Crystal record: Ni2OSCl2 (Pmm2)

Ni2OSCl2 was modelled from Ni2OSBr2 (Pmm2; itself made from CrSBr by substitution) by replacing Br by Cl.

Method
We optimised the atoms and lattice with plane-wave rev-vdW-DF2 in VASP, keeping the symmetry.

Computing times, on virtual CPUs of a shared server
Method | k-points | One run
rev-vdW-DF2 (VASP) | 11×8×5 | 88 s on 8 CPUs
revTPSS (VASP) | 11×8×5 | 5.7 min on 6 CPUs
One run is the wall time to compute the 6-atom cell from scratch, at fixed geometry with those k-points, plus any analysis of its bands, orbitals and charges, which differs between methods.

A machine-learned potential finds that this structure, once disturbed, distorts and gains at least 155 meV per atom. The density of states is a broadened average over interpolated bands, and can be 20% or more from the value at the Fermi level itself. rev-vdW-DF2 often misses the gap of magnetic compounds like this one. The formation energy's elemental references include the S8 molecule. The spins were started parallel, and another order may lie lower.

Structure
The crystal is orthorhombic (Pmm2). Its primitive cell in fractional coordinates:
a, b, c = 3.177, 4.345, 7.287 Å; α, β, γ = 90°, 90°, 90°
O 0.5 0.5 0.9469
S 0 0 0.0701
Ni 0.5 0 0.8695
Ni 0 0.5 0.1191
Cl 0 0 0.6544
Cl 0.5 0.5 0.34

Properties
Method | Formation energy (eV/atom) | Spin moment per atom (μB) | Volume per atom (Å³) | Density of states at E_F (states/eV per atom)
rev-vdW-DF2 | −0.611 | 0.07 | 16.77 | 0.46

It has no band gap in rev-vdW-DF2, and the states at the Fermi level are mainly Ni d. Local-orbital optB88-vdW in the program SIESTA disagrees on the formation energy, giving −0.808 eV/atom.